Tetragonal Mo5IrAl2 from first principles

This crystal was built from Mo5CuAl2 (P-4m2; itself made from Mo3Al by substitution) by replacing Cu by Ir.

We optimised the atoms and lattice with plane-wave r2SCAN in our DFT code, keeping the symmetry. For comparison we relaxed it with PBEsol (our DFT code).

Computing times, on virtual CPUs of a shared AMD EPYC server
Method | k-points | One run
r2SCAN (our DFT code) | 8×8×8 | 89 s on 1 CPU
PBEsol (our DFT code) | 8×8×8 | 61 s on 1 CPU
r2SCAN-L (VASP) | 8×8×8 | not given
r2SCAN+SOC (our DFT code) | 8×8×8 | 76 s on 2 CPUs
HISS (our DFT code) | 7×7×7 | 1.8 min on 6 CPUs
HSE06 (our DFT code) | 7×7×7 | 87 s on 6 CPUs
One run is the wall time to compute the 8-atom cell from scratch, at fixed geometry with those k-points, plus any analysis of its bands, orbitals and charges, which differs between methods.

The resistivity is only the part that phonons cause in a perfect, ordered crystal, by the Boltzmann equation with harmonic phonons and no thermal expansion. In tests, half of 74 compounds measured 1.1 to 2 times r2SCAN's value, or 1.2 to 2.1 times PBEsol's, in part from their defects. A quarter measured more, carbides often several times as much, and a few about a third less than was computed. Spin-orbit coupling is left out, and can matter with Ir: in tests with Ta, W, Re, Ir and Pt, leaving it out put the resistivity 4 to 36% low. The mean over directions is the inverse of the mean conductivity, and is near a polycrystal's value.

Property | Method and value
Formation energy (eV/atom) | r2SCAN gives −0.251, PBEsol gives −0.224
Volume per atom (Å³) | r2SCAN gives 15.02, PBEsol gives 14.80
Resistivity from phonons at 300 K (mean over directions), in μΩ cm | r2SCAN gives 27.5, PBEsol gives 28.5
Bulk modulus (GPa) | PBEsol gives 245

It has no band gap in r2SCAN, and the states at the Fermi level are mainly Mo d. It has none in HISS or HSE06 either.

At 0 K, r2SCAN finds no imaginary vibration in a supercell of 144 atoms.

The crystal is tetragonal (P-4m2). Its primitive cell in POSCAR format:
Mo5IrAl2
1.0
4.9062 0 0
0 4.9062 0
0 0 4.9924
Al Ir Mo
2 1 5
Direct
0.5 0 0.762
0 0.5 0.238
0 0 0
0.7507 0.5 0.7415
0.2493 0.5 0.7415
0.5 0.7507 0.2585
0.5 0.2493 0.2585
0 0 0.5